Crystal record: Ag4AlIn3Te8 (C2)

Ag4AlIn3Te8 was derived from AgInSe2 (I-42d) by replacing Se by Te, then replacing 25% of the In by Al in an ordered pattern.

How was it computed?
The geometry is from r2SCAN (VASP, 450 eV cutoff) under symmetry constraints. Single-point runs followed with the hybrid HSE06@PBE (GPAW). Values from PBE (VASP) follow a separate relaxation.

Computing times, on virtual CPUs of a shared server
Method | k-points | One run
r2SCAN (VASP) | 3×3×3 | not given
r2SCAN (GPAW) | 3×3×3 | 25 min on 8 CPUs
PBE (VASP) | 3×3×3 | not given
HSE06@PBE (GPAW) | 2×2×2 | 4 min on 6 CPUs
One run is the wall time to compute the 16-atom cell from scratch, at fixed geometry with those k-points, plus any analysis of its bands, orbitals and charges, which differs between methods.

Spin-orbit coupling is left out of the properties listed below, though the crystal holds Te.

Where are the atoms?
data_Ag4AlIn3Te8
_symmetry_space_group_name_H-M 'C2'
_symmetry_Int_Tables_number 5
_cell_length_a 9.169
_cell_length_b 12.639
_cell_length_c 9.167
_cell_angle_alpha 90
_cell_angle_beta 90.01
_cell_angle_gamma 90
loop_
_atom_site_label
_atom_site_fract_x
_atom_site_fract_y
_atom_site_fract_z
Te1 0.2388 0.3831 0.4988
Te2 0.2487 0.3727 0.0022
Te3 0.0011 0.6197 0.2615
Te4 0.0047 0.1247 0.2523
Ag1 0.2553 0.2501 0.2554
Ag2 0 0.9977 0.5
Ag3 0 0.5014 0
Al1 0 0.5012 0.5
In1 0 0.9992 0
In2 0.2477 0.25 0.746

What does the calculation predict?
Property | r2SCAN | HSE06@PBE | PBE
Band gap (eV) | 0.77 | 1.11 | 0.26
Formation energy (eV/atom) | −0.388 | n/a | −0.304
Volume per atom (Å³) | 33.20 | n/a | 34.11
Harmonic-mean electron mass (m_e) | 0.084 | n/a | n/a

In r2SCAN the gap is direct in this ordered cell; the valence edge is mainly Te p and Ag d; the conduction edge is mainly Te s and In s.

What is known of its stability?
At 0 K, the machine-learned potential PET-OMat-S finds no imaginary vibration in a supercell of 64 atoms.